Relaxed structures: Au3Ag2In3

In Au3Ag2In3, one Ag atom in 8 was replaced by Ni, Zn or Cd. All runs used one cell of 32 atoms, in which the atoms and the lattice relaxed.

Au3Ag2In3 (P63/mcm), relaxed in HSE06:
{"group": "P6_3/mcm", "cell": {"a": 8.093, "c": 5.805}, "sites": [["Ag", "4d", "1/3", "2/3", 0], ["Au", "6g", 0, 0.3741, 0.25], ["In", "6g", 0, 0.2773, 0.75]]}

Au3Ag2In3 (P63/mcm), relaxed in HSE12s:
{"group": "P6_3/mcm", "cell": {"a": 8.101, "c": 5.81}, "sites": [["Ag", "4d", "1/3", "2/3", 0], ["Au", "6g", 0, 0.3735, 0.25], ["In", "6g", 0, 0.2779, 0.75]]}

Ni substituting for Ag in Au3Ag2In3 (P63/mcm), 1 in 8, relaxed in r2SCAN:
{"group": "P312", "cell": {"a": 8.061, "c": 11.499}, "sites": [["Ag", "1d", "1/3", "2/3", 0.5], ["Ag", "1e", "2/3", "1/3", 0], ["Ag", "1f", "2/3", "1/3", 0.5], ["Ag", "2h", "1/3", "2/3", 0.2449], ["Ag", "2i", "2/3", "1/3", 0.2473], ["Au", "6l", 0.0025, 0.3717, 0.6253], ["Au", "6l", 0.0161, 0.384, 0.1132], ["In", "6l", 0.2811, 0.0099, 0.8708], ["In", "6l", 0.2843, 0.0022, 0.3715], ["Ni", "1c", "1/3", "2/3", 0]]}

Ni substituting for Ag in Au3Ag2In3 (P63/mcm), 1 in 8, relaxed in PBEsol:
{"group": "P312", "cell": {"a": 7.982, "c": 11.324}, "sites": [["Ag", "1d", "1/3", "2/3", 0.5], ["Ag", "1e", "2/3", "1/3", 0], ["Ag", "1f", "2/3", "1/3", 0.5], ["Ag", "2h", "1/3", "2/3", 0.2454], ["Ag", "2i", "2/3", "1/3", 0.2473], ["Au", "6l", 0.0022, 0.378, 0.6247], ["Au", "6l", 0.0143, 0.389, 0.1138], ["In", "6l", 0.2735, 0.0084, 0.871], ["In", "6l", 0.2767, 0.0019, 0.3712], ["Ni", "1c", "1/3", "2/3", 0]]}

Ni substituting for Ag in Au3Ag2In3 (P63/mcm), 1 in 8, relaxed in HSE06:
{"group": "P312", "cell": {"a": 8.055, "c": 11.527}, "sites": [["Ag", "1d", "1/3", "2/3", 0.5], ["Ag", "1e", "2/3", "1/3", 0], ["Ag", "1f", "2/3", "1/3", 0.5], ["Ag", "2h", "1/3", "2/3", 0.2455], ["Ag", "2i", "2/3", "1/3", 0.2474], ["Au", "6l", 0.0029, 0.3758, 0.6244], ["Au", "6l", 0.0163, 0.3863, 0.1128], ["In", "6l", 0.2779, 0.0098, 0.8708], ["In", "6l", 0.2789, 0.0026, 0.3705], ["Ni", "1c", "1/3", "2/3", 0]]}

Ni substituting for Ag in Au3Ag2In3 (P63/mcm), 1 in 8, relaxed in HSE12s:
{"group": "P312", "cell": {"a": 8.062, "c": 11.537}, "sites": [["Ag", "1d", "1/3", "2/3", 0.5], ["Ag", "1e", "2/3", "1/3", 0], ["Ag", "1f", "2/3", "1/3", 0.5], ["Ag", "2h", "1/3", "2/3", 0.2459], ["Ag", "2i", "2/3", "1/3", 0.2474], ["Au", "6l", 0.0029, 0.3751, 0.6239], ["Au", "6l", 0.0173, 0.3862, 0.1122], ["In", "6l", 0.2789, 0.0105, 0.8703], ["In", "6l", 0.2796, 0.0026, 0.3698], ["Ni", "1c", "1/3", "2/3", 0]]}

Zn substituting for Ag in Au3Ag2In3 (P63/mcm), 1 in 8, relaxed in r2SCAN:
{"group": "P312", "cell": {"a": 8.083, "c": 11.532}, "sites": [["Ag", "1d", "1/3", "2/3", 0.5], ["Ag", "1e", "2/3", "1/3", 0], ["Ag", "1f", "2/3", "1/3", 0.5], ["Ag", "2h", "1/3", "2/3", 0.2468], ["Ag", "2i", "2/3", "1/3", 0.2473], ["Au", "6l", 0.0112, 0.3851, 0.1152], ["Au", "6l", 0.3685, 0.0004, 0.6278], ["In", "6l", 0.0007, 0.2871, 0.3767], ["In", "6l", 0.2738, 0.0078, 0.8694], ["Zn", "1c", "1/3", "2/3", 0]]}

Zn substituting for Ag in Au3Ag2In3 (P63/mcm), 1 in 8, relaxed in PBEsol:
{"group": "P312", "cell": {"a": 8.005, "c": 11.375}, "sites": [["Ag", "1d", "1/3", "2/3", 0.5], ["Ag", "1e", "2/3", "1/3", 0], ["Ag", "1f", "2/3", "1/3", 0.5], ["Ag", "2h", "1/3", "2/3", 0.247], ["Ag", "2i", "2/3", "1/3", 0.2476], ["Au", "6l", 0.0099, 0.389, 0.116], ["Au", "6l", 0.3748, 0.0002, 0.6269], ["In", "6l", 0.0005, 0.2795, 0.3757], ["In", "6l", 0.2686, 0.0069, 0.8697], ["Zn", "1c", "1/3", "2/3", 0]]}

Zn substituting for Ag in Au3Ag2In3 (P63/mcm), 1 in 8, relaxed in HSE06:
{"group": "P312", "cell": {"a": 8.078, "c": 11.587}, "sites": [["Ag", "1d", "1/3", "2/3", 0.5], ["Ag", "1e", "2/3", "1/3", 0], ["Ag", "1f", "2/3", "1/3", 0.5], ["Ag", "2h", "1/3", "2/3", 0.2473], ["Ag", "2i", "2/3", "1/3", 0.2475], ["Au", "6l", 0.0103, 0.387, 0.1153], ["Au", "6l", 0.3714, 0.0003, 0.6276], ["In", "6l", 0.0005, 0.2827, 0.3766], ["In", "6l", 0.2703, 0.0071, 0.8693], ["Zn", "1c", "1/3", "2/3", 0]]}

Zn substituting for Ag in Au3Ag2In3 (P63/mcm), 1 in 8, relaxed in HSE12s:
{"group": "P312", "cell": {"a": 8.087, "c": 11.595}, "sites": [["Ag", "1d", "1/3", "2/3", 0.5], ["Ag", "1e", "2/3", "1/3", 0], ["Ag", "1f", "2/3", "1/3", 0.5], ["Ag", "2h", "1/3", "2/3", 0.2474], ["Ag", "2i", "2/3", "1/3", 0.2476], ["Au", "6l", 0.0104, 0.3864, 0.1151], ["Au", "6l", 0.3705, 0.0003, 0.6274], ["In", "6l", 0.0006, 0.2837, 0.3764], ["In", "6l", 0.2709, 0.0071, 0.8691], ["Zn", "1c", "1/3", "2/3", 0]]}

Cd substituting for Ag in Au3Ag2In3 (P63/mcm), 1 in 8, relaxed in r2SCAN:
{"group": "P312", "cell": {"a": 8.12, "c": 11.575}, "sites": [["Ag", "1d", "1/3", "2/3", 0.5], ["Ag", "1e", "2/3", "1/3", 0], ["Ag", "1f", "2/3", "1/3", 0.5], ["Ag", "2h", "1/3", "2/3", 0.2515], ["Ag", "2i", "2/3", "1/3", 0.2495], ["Au", "6l", 0.002, 0.3746, 0.1236], ["Au", "6l", 0.3688, 0.0009, 0.6259], ["Cd", "1c", "1/3", "2/3", 0], ["In", "6l", 0.0008, 0.2862, 0.3767], ["In", "6l", 0.2782, 0.0029, 0.8713]]}

Cd substituting for Ag in Au3Ag2In3 (P63/mcm), 1 in 8, relaxed in PBEsol:
{"group": "P312", "cell": {"a": 8.033, "c": 11.418}, "sites": [["Ag", "1d", "1/3", "2/3", 0.5], ["Ag", "1e", "2/3", "1/3", 0], ["Ag", "1f", "2/3", "1/3", 0.5], ["Ag", "2h", "1/3", "2/3", 0.2511], ["Ag", "2i", "2/3", "1/3", 0.2498], ["Au", "6l", 0.0006, 0.3798, 0.1242], ["Au", "6l", 0.3754, 0.0008, 0.6259], ["Cd", "1c", "1/3", "2/3", 0], ["In", "6l", 0.0008, 0.2784, 0.3768], ["In", "6l", 0.2708, 0.0019, 0.8717]]}

Cd substituting for Ag in Au3Ag2In3 (P63/mcm), 1 in 8, relaxed in HSE06:
{"group": "P312", "cell": {"a": 8.113, "c": 11.632}, "sites": [["Ag", "1d", "1/3", "2/3", 0.5], ["Ag", "1e", "2/3", "1/3", 0], ["Ag", "1f", "2/3", "1/3", 0.5], ["Ag", "2h", "1/3", "2/3", 0.2513], ["Ag", "2i", "2/3", "1/3", 0.2495], ["Au", "6l", 0.0017, 0.3772, 0.1236], ["Au", "6l", 0.3717, 0.0009, 0.626], ["Cd", "1c", "1/3", "2/3", 0], ["In", "6l", 0.0008, 0.2821, 0.3771], ["In", "6l", 0.274, 0.0026, 0.8711]]}

Cd substituting for Ag in Au3Ag2In3 (P63/mcm), 1 in 8, relaxed in HSE12s:
{"group": "P312", "cell": {"a": 8.122, "c": 11.639}, "sites": [["Ag", "1d", "1/3", "2/3", 0.5], ["Ag", "1e", "2/3", "1/3", 0], ["Ag", "1f", "2/3", "1/3", 0.5], ["Ag", "2h", "1/3", "2/3", 0.2514], ["Ag", "2i", "2/3", "1/3", 0.2495], ["Au", "6l", 0.002, 0.3766, 0.1234], ["Au", "6l", 0.3708, 0.0008, 0.6259], ["Cd", "1c", "1/3", "2/3", 0], ["In", "6l", 0.0008, 0.283, 0.377], ["In", "6l", 0.275, 0.0028, 0.8709]]}
